Relaxed structures: W2Mo2SSe7

Biaxial strain was applied to W2Mo2SSe7 in the (0001) plane. Positive strain is tensile. The atoms and the rest of the lattice relaxed, so that the only stress is the imposed one.

W2Mo2SSe7 (P3m1), +0.5% biaxial strain in the (0001) plane, relaxed in r2SCAN+rVV10 (VASP):
{"group": "P3m1", "cell": {"a": 3.306, "c": 26.032}, "sites": [["Mo", "1b", "1/3", "2/3", 0.1232], ["Mo", "1c", "2/3", "1/3", 0.8709], ["S", "1b", "1/3", "2/3", 0.8132], ["Se", "1b", "1/3", "2/3", 0.3114], ["Se", "1b", "1/3", "2/3", 0.4395], ["Se", "1b", "1/3", "2/3", 0.9352], ["Se", "1c", "2/3", "1/3", 0.0595], ["Se", "1c", "2/3", "1/3", 0.187], ["Se", "1c", "2/3", "1/3", 0.5642], ["Se", "1c", "2/3", "1/3", 0.6922], ["W", "1b", "1/3", "2/3", 0.6282], ["W", "1c", "2/3", "1/3", 0.3755]]}

W2Mo2SSe7 (P3m1), +0.5% biaxial strain in the (0001) plane, relaxed in rev-vdW-DF2 (VASP):
{"group": "P3m1", "cell": {"a": 3.302, "c": 25.873}, "sites": [["Mo", "1b", "1/3", "2/3", 0.1231], ["Mo", "1c", "2/3", "1/3", 0.8709], ["S", "1b", "1/3", "2/3", 0.8125], ["Se", "1b", "1/3", "2/3", 0.3102], ["Se", "1b", "1/3", "2/3", 0.4406], ["Se", "1b", "1/3", "2/3", 0.9362], ["Se", "1c", "2/3", "1/3", 0.0583], ["Se", "1c", "2/3", "1/3", 0.188], ["Se", "1c", "2/3", "1/3", 0.563], ["Se", "1c", "2/3", "1/3", 0.6934], ["W", "1b", "1/3", "2/3", 0.6282], ["W", "1c", "2/3", "1/3", 0.3754]]}

W2Mo2SSe7 (P3m1), +1% biaxial strain in the (0001) plane, relaxed in r2SCAN+rVV10 (VASP):
{"group": "P3m1", "cell": {"a": 3.323, "c": 25.974}, "sites": [["Mo", "1b", "1/3", "2/3", 0.1232], ["Mo", "1c", "2/3", "1/3", 0.8709], ["S", "1b", "1/3", "2/3", 0.8133], ["Se", "1b", "1/3", "2/3", 0.3115], ["Se", "1b", "1/3", "2/3", 0.4394], ["Se", "1b", "1/3", "2/3", 0.9351], ["Se", "1c", "2/3", "1/3", 0.0596], ["Se", "1c", "2/3", "1/3", 0.187], ["Se", "1c", "2/3", "1/3", 0.5642], ["Se", "1c", "2/3", "1/3", 0.6921], ["W", "1b", "1/3", "2/3", 0.6282], ["W", "1c", "2/3", "1/3", 0.3754]]}

W2Mo2SSe7 (P3m1), +1% biaxial strain in the (0001) plane, relaxed in rev-vdW-DF2 (VASP):
{"group": "P3m1", "cell": {"a": 3.318, "c": 25.815}, "sites": [["Mo", "1b", "1/3", "2/3", 0.1231], ["Mo", "1c", "2/3", "1/3", 0.8709], ["S", "1b", "1/3", "2/3", 0.8126], ["Se", "1b", "1/3", "2/3", 0.3103], ["Se", "1b", "1/3", "2/3", 0.4405], ["Se", "1b", "1/3", "2/3", 0.9362], ["Se", "1c", "2/3", "1/3", 0.0584], ["Se", "1c", "2/3", "1/3", 0.1879], ["Se", "1c", "2/3", "1/3", 0.5631], ["Se", "1c", "2/3", "1/3", 0.6934], ["W", "1b", "1/3", "2/3", 0.6282], ["W", "1c", "2/3", "1/3", 0.3754]]}

W2Mo2SSe7 (P3m1), +1.5% biaxial strain in the (0001) plane, relaxed in r2SCAN+rVV10 (VASP):
{"group": "P3m1", "cell": {"a": 3.339, "c": 25.915}, "sites": [["Mo", "1b", "1/3", "2/3", 0.1232], ["Mo", "1c", "2/3", "1/3", 0.871], ["S", "1b", "1/3", "2/3", 0.8134], ["Se", "1b", "1/3", "2/3", 0.3116], ["Se", "1b", "1/3", "2/3", 0.4393], ["Se", "1b", "1/3", "2/3", 0.9351], ["Se", "1c", "2/3", "1/3", 0.0596], ["Se", "1c", "2/3", "1/3", 0.1869], ["Se", "1c", "2/3", "1/3", 0.5643], ["Se", "1c", "2/3", "1/3", 0.692], ["W", "1b", "1/3", "2/3", 0.6281], ["W", "1c", "2/3", "1/3", 0.3754]]}

W2Mo2SSe7 (P3m1), +1.5% biaxial strain in the (0001) plane, relaxed in rev-vdW-DF2 (VASP):
{"group": "P3m1", "cell": {"a": 3.335, "c": 25.757}, "sites": [["Mo", "1b", "1/3", "2/3", 0.1231], ["Mo", "1c", "2/3", "1/3", 0.871], ["S", "1b", "1/3", "2/3", 0.8126], ["Se", "1b", "1/3", "2/3", 0.3103], ["Se", "1b", "1/3", "2/3", 0.4404], ["Se", "1b", "1/3", "2/3", 0.9361], ["Se", "1c", "2/3", "1/3", 0.0585], ["Se", "1c", "2/3", "1/3", 0.1879], ["Se", "1c", "2/3", "1/3", 0.5632], ["Se", "1c", "2/3", "1/3", 0.6933], ["W", "1b", "1/3", "2/3", 0.6282], ["W", "1c", "2/3", "1/3", 0.3753]]}

W2Mo2SSe7 (P3m1), +1.5% biaxial strain in the (0001) plane, other dimensions held, relaxed in r2SCAN+rVV10 (VASP):
{"group": "P3m1", "cell": {"a": 3.339, "c": 26.091}, "sites": [["Mo", "1b", "1/3", "2/3", 0.1233], ["Mo", "1c", "2/3", "1/3", 0.8709], ["S", "1b", "1/3", "2/3", 0.8137], ["Se", "1b", "1/3", "2/3", 0.312], ["Se", "1b", "1/3", "2/3", 0.439], ["Se", "1b", "1/3", "2/3", 0.9347], ["Se", "1c", "2/3", "1/3", 0.0601], ["Se", "1c", "2/3", "1/3", 0.1866], ["Se", "1c", "2/3", "1/3", 0.5646], ["Se", "1c", "2/3", "1/3", 0.6916], ["W", "1b", "1/3", "2/3", 0.6281], ["W", "1c", "2/3", "1/3", 0.3755]]}

W2Mo2SSe7 (P3m1), +1.5% biaxial strain in the (0001) plane, other dimensions held, relaxed in rev-vdW-DF2 (VASP):
{"group": "P3m1", "cell": {"a": 3.335, "c": 25.938}, "sites": [["Mo", "1b", "1/3", "2/3", 0.1232], ["Mo", "1c", "2/3", "1/3", 0.8709], ["S", "1b", "1/3", "2/3", 0.813], ["Se", "1b", "1/3", "2/3", 0.3107], ["Se", "1b", "1/3", "2/3", 0.44], ["Se", "1b", "1/3", "2/3", 0.9357], ["Se", "1c", "2/3", "1/3", 0.059], ["Se", "1c", "2/3", "1/3", 0.1875], ["Se", "1c", "2/3", "1/3", 0.5636], ["Se", "1c", "2/3", "1/3", 0.6928], ["W", "1b", "1/3", "2/3", 0.6282], ["W", "1c", "2/3", "1/3", 0.3753]]}
